Computed properties of Cs3ErV2O8 (P-3m1)

Cs3ErV2O8 was derived from K3ErV2O8 (P-3m1) by replacing K by Cs.

The geometry is from PBEsol (our DFT code, 420 eV cutoff) under symmetry constraints. Single-point runs followed with r2SCAN+SOC (VASP). Values from the machine-learned potential PET-OMat-S follow a separate relaxation.

Computing times, on virtual CPUs of a shared AMD EPYC server
Method | k-points | One run
PBEsol (our DFT code) | 5×5×4 | 67 s on 2 CPUs
r2SCAN (VASP) | 5×5×4 | not given
mBEEF (VASP) | 5×5×4 | not given
r2SCAN+SOC (VASP) | 5×5×4 | not given
HSE06 (VASP) | 3×3×2 | not given
PET-OMat-S | n/a | under 1 s on 1 CPU
One run is the wall time to compute the 14-atom cell from scratch, at fixed geometry with those k-points, plus any analysis of its bands, orbitals and charges, which differs between methods.

PBEsol: Without U the 4f levels lie too near the Fermi level. r2SCAN+SOC: Without U the 4f levels lie too near the Fermi level; the spins' axis needn't be the easy one; such a functional's orbital moments tend to be too small, by 30 to 50% in metallic Fe and Co and several times over in CoO; the orbital moments and any gap depend on which of an open shell's states the run finds, which needn't be the lowest. The spins were started parallel, and another order may lie lower.

The crystal is trigonal, P-3m1 (No. 164), with a = 6.051 Å, c = 8.196 Å. Its sites are O 2d (2/3, 1/3, 0.076), 6i (0.3522, 0.1761, 0.345); Cs 1a (0, 0, 0), 2d (1/3, 2/3, 0.276); V 2d (2/3, 1/3, 0.278); Er 1b (0, 0, 1/2).

Property | PBEsol | r2SCAN+SOC | PET-OMat-S
Band gap (eV) | 0.00 | 3.05 | n/a
Formation energy (eV/atom) | −2.565 | n/a | n/a
Spin moment per atom (μB) | 0.21 | 0.21 | n/a
Volume per atom (Å³) | 18.56 | n/a | 19.79

It has no band gap in PBEsol. The hybrid PBEsol0 in our DFT code has no result, as its electronic state failed the program's own checks.

At 0 K, PET-OMat-S finds almost no stiffness against one strain.